Relaxed structures: IrS2

In IrS2, a fraction x of the Ir atoms was replaced by Ru. Every composition used one cell of 12 atoms with 4 of these sites, and the atoms and the lattice relaxed.

RuIrS4 (P21/c), relaxed in PBEsol:
{"group": "P2_1/c", "cell": {"a": 5.619, "b": 5.617, "c": 5.618, "beta": 90.23}, "sites": [["Ir", "2d", 0.5, 0, 0.5], ["Ru", "2a", 0, 0, 0], ["S", "4e", 0.1179, 0.1222, 0.6223], ["S", "4e", 0.3716, 0.6239, 0.6239]]}

Ru3IrS8 (R-3), relaxed in PBEsol:
{"group": "R-3", "cell": {"a": 7.916, "c": 9.674}, "sites": [["Ir", "3a", 0, 0, 0], ["Ru", "9e", 0, 0.5, 0], ["S", "6c", 0, 0, 0.3828], ["S", "18f", 0.0069, 0.256, 0.8722]]}

RuS2 (Pa-3), relaxed in r2SCAN:
{"group": "Pa-3", "cell": {"a": 5.632}, "sites": [["Ru", "4a", 0, 0, 0], ["S", "8c", 0.112, 0.612, 0.888]]}
